Relaxed structures: WMoIrCu

A uniaxial stress strained WMoIrCu along [010]. Positive strain is tensile. Indices refer to the conventional cell of the ordered crystal (Pmm2). The atoms and the rest of the lattice relaxed, so that the only stress is the imposed one.

WMoIrCu (Pmm2), relaxed in r2SCAN (VASP):
{"group": "Pmm2", "cell": {"a": 2.729, "b": 4.373, "c": 4.81}, "sites": [["Cu", "1c", 0.5, 0, 0.6658], ["Ir", "1d", 0.5, 0.5, 0.3445], ["Mo", "1b", 0, 0.5, 0.8269], ["W", "1a", 0, 0, 0.1628]]}

WMoIrCu (Pmm2), -1% uniaxial strain along [010], relaxed in r2SCAN (VASP):
{"group": "Pmm2", "cell": {"a": 2.735, "b": 4.329, "c": 4.828}, "sites": [["Cu", "1c", 0.5, 0, 0.6658], ["Ir", "1d", 0.5, 0.5, 0.3451], ["Mo", "1b", 0, 0.5, 0.8268], ["W", "1a", 0, 0, 0.1623]]}

WMoIrCu (Pmm2), -1% uniaxial strain along [010], relaxed in PBEsol (VASP):
{"group": "Pmm2", "cell": {"a": 2.72, "b": 4.315, "c": 4.793}, "sites": [["Cu", "1c", 0.5, 0, 0.6664], ["Ir", "1d", 0.5, 0.5, 0.3439], ["Mo", "1b", 0, 0.5, 0.8264], ["W", "1a", 0, 0, 0.1633]]}

WMoIrCu (Pmm2), +1% uniaxial strain along [010], relaxed in r2SCAN (VASP):
{"group": "Pmm2", "cell": {"a": 2.724, "b": 4.417, "c": 4.794}, "sites": [["Cu", "1c", 0.5, 0, 0.6659], ["Ir", "1d", 0.5, 0.5, 0.344], ["Mo", "1b", 0, 0.5, 0.8269], ["W", "1a", 0, 0, 0.1633]]}

WMoIrCu (Pmm2), +1% uniaxial strain along [010], relaxed in PBEsol (VASP):
{"group": "Pmm2", "cell": {"a": 2.709, "b": 4.402, "c": 4.761}, "sites": [["Cu", "1c", 0.5, 0, 0.6665], ["Ir", "1d", 0.5, 0.5, 0.3426], ["Mo", "1b", 0, 0.5, 0.8265], ["W", "1a", 0, 0, 0.1643]]}

WMoIrCu (Pmm2), +2% uniaxial strain along [010], relaxed in r2SCAN (VASP):
{"group": "Pmm2", "cell": {"a": 2.719, "b": 4.46, "c": 4.779}, "sites": [["Cu", "1c", 0.5, 0, 0.666], ["Ir", "1d", 0.5, 0.5, 0.3434], ["Mo", "1b", 0, 0.5, 0.8268], ["W", "1a", 0, 0, 0.1638]]}

WMoIrCu (Pmm2), +2% uniaxial strain along [010], relaxed in PBEsol (VASP):
{"group": "Pmm2", "cell": {"a": 2.704, "b": 4.445, "c": 4.747}, "sites": [["Cu", "1c", 0.5, 0, 0.6667], ["Ir", "1d", 0.5, 0.5, 0.3419], ["Mo", "1b", 0, 0.5, 0.8265], ["W", "1a", 0, 0, 0.1649]]}

WMoIrCu (Pmm2), +2% uniaxial strain along [010], other dimensions held, relaxed in r2SCAN (VASP):
{"group": "Pmm2", "cell": {"a": 2.729, "b": 4.46, "c": 4.811}, "sites": [["Cu", "1c", 0.5, 0, 0.6658], ["Ir", "1d", 0.5, 0.5, 0.3438], ["Mo", "1b", 0, 0.5, 0.827], ["W", "1a", 0, 0, 0.1634]]}

WMoIrCu (Pmm2), +2% uniaxial strain along [010], other dimensions held, relaxed in PBEsol (VASP):
{"group": "Pmm2", "cell": {"a": 2.714, "b": 4.445, "c": 4.776}, "sites": [["Cu", "1c", 0.5, 0, 0.6666], ["Ir", "1d", 0.5, 0.5, 0.3422], ["Mo", "1b", 0, 0.5, 0.8266], ["W", "1a", 0, 0, 0.1646]]}
